Relaxed structures: Hf3Sn

In Hf3Sn, a fraction x of the Hf atoms was replaced by Ta. Every composition used one cell of 8 atoms with 6 of these sites, and the atoms and the lattice relaxed.

Hf3Sn (Pm-3n), relaxed in optB88-vdW (VASP):
{"group": "Pm-3n", "cell": {"a": 5.571}, "sites": [["Hf", "6c", 0, 0.5, 0.25], ["Sn", "2a", 0, 0, 0]]}

Hf3Sn (Pm-3n), relaxed in r2SCAN+D3(BJ)+SOC (our DFT code):
{"group": "Pm-3n", "cell": {"a": 5.538}, "sites": [["Hf", "6c", 0, 0.5, 0.25], ["Sn", "2a", 0, 0, 0]]}

Hf3Sn (Pm-3n), relaxed in mBEEF (VASP):
{"group": "Pm-3n", "cell": {"a": 5.506}, "sites": [["Hf", "6c", 0, 0.5, 0.25], ["Sn", "2a", 0, 0, 0]]}

Hf2TaSn (Ama2), relaxed in PBEsol (our DFT code):
{"group": "Ama2", "cell": {"a": 5.431, "b": 7.744, "c": 7.6}, "sites": [["Hf", "4a", 0, 0, 0.5066], ["Hf", "4b", 0.25, 0.1255, 0.1235], ["Sn", "4b", 0.25, 0.251, 0.75], ["Ta", "4b", 0.25, 0.3811, 0.37]]}

Hf2TaSn (Ama2), relaxed in r2SCAN+D3(BJ)+SOC (our DFT code):
{"group": "Ama2", "cell": {"a": 5.438, "b": 7.806, "c": 7.597}, "sites": [["Hf", "4a", 0, 0, 0.5078], ["Hf", "4b", 0.25, 0.125, 0.1239], ["Sn", "4b", 0.25, 0.2521, 0.7498], ["Ta", "4b", 0.25, 0.3828, 0.3685]]}

Hf2TaSn (Ama2), relaxed in mBEEF (VASP):
{"group": "Ama2", "cell": {"a": 5.41, "b": 7.79, "c": 7.527}, "sites": [["Hf", "4a", 0, 0, 0.5098], ["Hf", "4b", 0.25, 0.1249, 0.1236], ["Sn", "4b", 0.25, 0.254, 0.7498], ["Ta", "4b", 0.25, 0.3848, 0.3667]]}

Hf3Ta3Sn2 (R32), relaxed in PBEsol (our DFT code):
{"group": "R32", "cell": {"a": 7.51, "c": 9.63}, "sites": [["Hf", "9e", 0, 0.2508, 0.5], ["Sn", "6c", 0, 0, 0.2545], ["Ta", "9d", 0, 0.7678, 0]]}

Hf3Ta3Sn2 (R32), relaxed in optB88-vdW (VASP):
{"group": "R32", "cell": {"a": 7.554, "c": 9.835}, "sites": [["Hf", "9e", 0, 0.2503, 0.5], ["Sn", "6c", 0, 0, 0.2568], ["Ta", "9d", 0, 0.7715, 0]]}

Hf3Ta3Sn2 (R32), relaxed in r2SCAN+D3(BJ)+SOC (our DFT code):
{"group": "R32", "cell": {"a": 7.533, "c": 9.634}, "sites": [["Hf", "9e", 0, 0.2513, 0.5], ["Sn", "6c", 0, 0, 0.2544], ["Ta", "9d", 0, 0.7671, 0]]}

Hf3Ta3Sn2 (R32), relaxed in mBEEF (VASP):
{"group": "R32", "cell": {"a": 7.472, "c": 9.63}, "sites": [["Hf", "9e", 0, 0.2521, 0.5], ["Sn", "6c", 0, 0, 0.2563], ["Ta", "9d", 0, 0.7704, 0]]}

Hf3Ta3Sn2 (R32), relaxed in HSEsol (our DFT code):
{"group": "R32", "cell": {"a": 7.471, "c": 9.788}, "sites": [["Hf", "9e", 0, 0.2493, 0.5], ["Sn", "6c", 0, 0, 0.2563], ["Ta", "9d", 0, 0.7732, 0]]}

Hf3Ta3Sn2 (R32), relaxed in HSE06 (our DFT code):
{"group": "R32", "cell": {"a": 7.525, "c": 9.913}, "sites": [["Hf", "9e", 0, 0.2488, 0.5], ["Sn", "6c", 0, 0, 0.2569], ["Ta", "9d", 0, 0.7747, 0]]}

HfTa5Sn2 (P-4m2), relaxed in PBEsol (our DFT code):
{"group": "P-4m2", "cell": {"a": 5.304, "c": 5.291}, "sites": [["Hf", "1b", 0.5, 0.5, 0], ["Sn", "2g", 0, 0.5, 0.2495], ["Ta", "1c", 0.5, 0.5, 0.5], ["Ta", "4j", 0, 0.2487, 0.7462]]}

HfTa5Sn2 (P-4m2), relaxed in r2SCAN+D3(BJ)+SOC (our DFT code):
{"group": "P-4m2", "cell": {"a": 5.316, "c": 5.295}, "sites": [["Hf", "1b", 0.5, 0.5, 0], ["Sn", "2g", 0, 0.5, 0.2494], ["Ta", "1c", 0.5, 0.5, 0.5], ["Ta", "4j", 0, 0.2487, 0.7462]]}

HfTa5Sn2 (P-4m2), relaxed in mBEEF (VASP):
{"group": "P-4m2", "cell": {"a": 5.282, "c": 5.265}, "sites": [["Hf", "1b", 0.5, 0.5, 0], ["Sn", "2g", 0, 0.5, 0.2465], ["Ta", "1c", 0.5, 0.5, 0.5], ["Ta", "4j", 0, 0.2487, 0.7435]]}

Ta3Sn (Pm-3n), relaxed in r2SCAN+D3(BJ)+SOC (our DFT code):
{"group": "Pm-3n", "cell": {"a": 5.269}, "sites": [["Sn", "2a", 0, 0, 0], ["Ta", "6c", 0, 0.5, 0.25]]}
